Relaxed structures: Fe2Co4PbSi

Biaxial strain was applied to Fe2Co4PbSi in the (0001) plane. Positive strain is tensile. Indices refer to the conventional cell of the ordered crystal (R-3m). The atoms and the rest of the lattice relaxed, so that the only stress is the imposed one.

Fe2Co4PbSi (R-3m), spin-polarized, relaxed in PBE (VASP):
{"group": "R-3m", "cell": {"a": 4.04, "c": 21.576}, "sites": [["Co", "6c", 0, 0, 0.1047], ["Co", "6c", 0, 0, 0.3671], ["Fe", "6c", 0, 0, 0.2559], ["Pb", "3b", 0, 0, 0.5], ["Si", "3a", 0, 0, 0]]}

Fe2Co4PbSi (R-3m), -1% biaxial strain in the (0001) plane, spin-polarized, relaxed in PBE (VASP):
{"group": "R-3m", "cell": {"a": 4.0, "c": 21.877}, "sites": [["Co", "6c", 0, 0, 0.1037], ["Co", "6c", 0, 0, 0.3668], ["Fe", "6c", 0, 0, 0.2566], ["Pb", "3b", 0, 0, 0.5], ["Si", "3a", 0, 0, 0]]}

Fe2Co4PbSi (R-3m), -0.5% biaxial strain in the (0001) plane, spin-polarized, relaxed in PBE (VASP):
{"group": "R-3m", "cell": {"a": 4.02, "c": 21.722}, "sites": [["Co", "6c", 0, 0, 0.1042], ["Co", "6c", 0, 0, 0.3669], ["Fe", "6c", 0, 0, 0.2562], ["Pb", "3b", 0, 0, 0.5], ["Si", "3a", 0, 0, 0]]}

Fe2Co4PbSi (R-3m), +0.5% biaxial strain in the (0001) plane, spin-polarized, relaxed in PBE (VASP):
{"group": "R-3m", "cell": {"a": 4.06, "c": 21.44}, "sites": [["Co", "6c", 0, 0, 0.1052], ["Co", "6c", 0, 0, 0.3672], ["Fe", "6c", 0, 0, 0.2556], ["Pb", "3b", 0, 0, 0.5], ["Si", "3a", 0, 0, 0]]}

Fe2Co4PbSi (R-3m), +1% biaxial strain in the (0001) plane, spin-polarized, relaxed in PBE (VASP):
{"group": "R-3m", "cell": {"a": 4.08, "c": 21.312}, "sites": [["Co", "6c", 0, 0, 0.1058], ["Co", "6c", 0, 0, 0.3673], ["Fe", "6c", 0, 0, 0.2553], ["Pb", "3b", 0, 0, 0.5], ["Si", "3a", 0, 0, 0]]}

Fe2Co4PbSi (R-3m), +1% biaxial strain in the (0001) plane, other dimensions held, spin-polarized, relaxed in PBE (VASP):
{"group": "R-3m", "cell": {"a": 4.08, "c": 21.576}, "sites": [["Co", "6c", 0, 0, 0.1048], ["Co", "6c", 0, 0, 0.3671], ["Fe", "6c", 0, 0, 0.2561], ["Pb", "3b", 0, 0, 0.5], ["Si", "3a", 0, 0, 0]]}
